Relaxed structures: CuZnSe2

The amount of P in CuZnSe2 was varied, by putting it in place of one Se atom (next to 3 Cu and 1 Zn) in cells of 28, 16 and 8 atoms. In each cell the atoms and the lattice relaxed.

CuZnSe2 (R3m), relaxed in optB88-vdW (CP2K):
{"group": "R3m", "cell": {"a": 3.978, "c": 19.719}, "sites": [["Cu", "3a", 0, 0, 0.9988], ["Se", "3a", 0, 0, 0.1227], ["Se", "3a", 0, 0, 0.6271], ["Zn", "3a", 0, 0, 0.5014]]}

P substituting for Se (next to 3 Cu and 1 Zn) in CuZnSe2 (R3m), 7.14% P, relaxed in PBEsol (VASP):
{"group": "R3", "cell": {"a": 10.254, "c": 19.196}, "sites": [["Cu", "3a", 0, 0, 0.2828], ["Cu", "9b", 0.045, 0.226, 0.9503], ["Cu", "9b", 0.1482, 0.7187, 0.284], ["P", "3a", 0, 0, 0.9159], ["Se", "3a", 0, 0, 0.4071], ["Se", "9b", 0.0465, 0.2359, 0.0744], ["Se", "9b", 0.0528, 0.2433, 0.5789], ["Se", "9b", 0.1411, 0.7162, 0.914], ["Se", "9b", 0.1453, 0.7132, 0.4081], ["Zn", "3a", 0, 0, 0.7932], ["Zn", "9b", 0.0487, 0.2388, 0.4526], ["Zn", "9b", 0.1411, 0.7133, 0.788]]}

P substituting for Se (next to 3 Cu and 1 Zn) in CuZnSe2 (R3m), 7.14% P, relaxed in optB88-vdW (CP2K):
{"group": "R3", "cell": {"a": 10.479, "c": 19.665}, "sites": [["Cu", "3a", 0, 0, 0.2829], ["Cu", "9b", 0.0447, 0.2241, 0.9506], ["Cu", "9b", 0.1488, 0.7195, 0.2841], ["P", "3a", 0, 0, 0.9146], ["Se", "3a", 0, 0, 0.4075], ["Se", "9b", 0.0472, 0.2361, 0.0749], ["Se", "9b", 0.0535, 0.2438, 0.5788], ["Se", "9b", 0.1411, 0.7165, 0.9134], ["Se", "9b", 0.1456, 0.7142, 0.4084], ["Zn", "3a", 0, 0, 0.7923], ["Zn", "9b", 0.0479, 0.238, 0.453], ["Zn", "9b", 0.1412, 0.7144, 0.7877]]}

P substituting for Se (next to 3 Cu and 1 Zn) in CuZnSe2 (R3m), 12.5% P, relaxed in PBEsol (VASP):
{"group": "R3m", "cell": {"a": 7.735, "c": 19.114}, "sites": [["Cu", "3a", 0, 0, 0.9978], ["Cu", "9b", 0.1737, 0.3474, 0.3304], ["P", "3a", 0, 0, 0.63], ["Se", "3a", 0, 0, 0.1218], ["Se", "9b", 0.0017, 0.5008, 0.1219], ["Se", "9b", 0.1672, 0.3345, 0.9609], ["Zn", "3a", 0, 0, 0.5066], ["Zn", "9b", 0.001, 0.5005, 0.5014]]}

P substituting for Se (next to 3 Cu and 1 Zn) in CuZnSe2 (R3m), 12.5% P, relaxed in optB88-vdW (CP2K):
{"group": "R3m", "cell": {"a": 7.906, "c": 19.587}, "sites": [["Cu", "3a", 0, 0, 0.4979], ["Cu", "9b", 0.1749, 0.3498, 0.8306], ["P", "3a", 0, 0, 0.129], ["Se", "3a", 0, 0, 0.6223], ["Se", "9b", 0.0012, 0.5006, 0.6223], ["Se", "9b", 0.1674, 0.3347, 0.4606], ["Zn", "3a", 0, 0, 0.006], ["Zn", "9b", 0.001, 0.5005, 0.0015]]}

P substituting for Se (next to 3 Cu and 1 Zn) in CuZnSe2 (R3m), 25% P, relaxed in PBEsol (VASP):
8
Lattice="3.8202 0 0 -1.9101 3.3084 0 -1.9101 -1.1028 12.8166" pbc="T T T"
Cu 0 0 0.103
P 0 2.206 0.748
Zn 0 2.206 3.067
Se 1.91 1.103 4.034
Cu 1.91 1.103 6.398
Se 0 0 7.178
Zn 0 0 9.589
Se 0 2.206 10.536

P substituting for Se (next to 3 Cu and 1 Zn) in CuZnSe2 (R3m), 25% P, relaxed in r2SCAN (VASP):
8
Lattice="3.8382 0 0 -1.9191 3.324 0 -1.9191 -1.108 12.9348" pbc="T T T"
Cu 0 0 0.091
P 0 2.216 0.774
Zn 0 2.216 3.1
Se 1.919 1.108 4.068
Cu 1.919 1.108 6.455
Se 0 0 7.252
Zn 0 0 9.681
Se 0 2.216 10.616

P substituting for Se (next to 3 Cu and 1 Zn) in CuZnSe2 (R3m), 25% P, relaxed in optB88-vdW (CP2K):
8
Lattice="3.91 0 0 -1.955 3.3861 0 -1.955 -1.1287 13.0907" pbc="T T T"
Cu 0 0 0.112
P 0 2.257 0.765
Zn 0 2.257 3.128
Se 1.955 1.129 4.108
Cu 1.955 1.129 6.538
Se 0 0 7.337
Zn 0 0 9.811
Se 0 2.257 10.746
